Relaxed structures: GeO2

Hydrostatic pressure was applied to GeO2. The atoms and the lattice relaxed at each pressure.

GeO2 (P3221), at 1.5 GPa, relaxed in PBEsol (VASP) (doubtful):
{"group": "P3_221", "cell": {"a": 4.905, "c": 5.656}, "sites": [["Ge", "3a", 0, 0.4457, "1/3"], ["O", "6c", 0.0779, 0.6886, 0.582]]}

GeO2 (P3221), at 3 GPa, relaxed in PBEsol (VASP) (doubtful):
{"group": "P3_221", "cell": {"a": 4.835, "c": 5.626}, "sites": [["Ge", "3a", 0, 0.4417, "1/3"], ["O", "6c", 0.0681, 0.6837, 0.5843]]}

GeO2 (P3221), at 4.5 GPa, relaxed in PBEsol (VASP) (doubtful):
{"group": "P3_221", "cell": {"a": 4.771, "c": 5.6}, "sites": [["Ge", "3a", 0, 0.4378, "1/3"], ["O", "6c", 0.0588, 0.6793, 0.586]]}
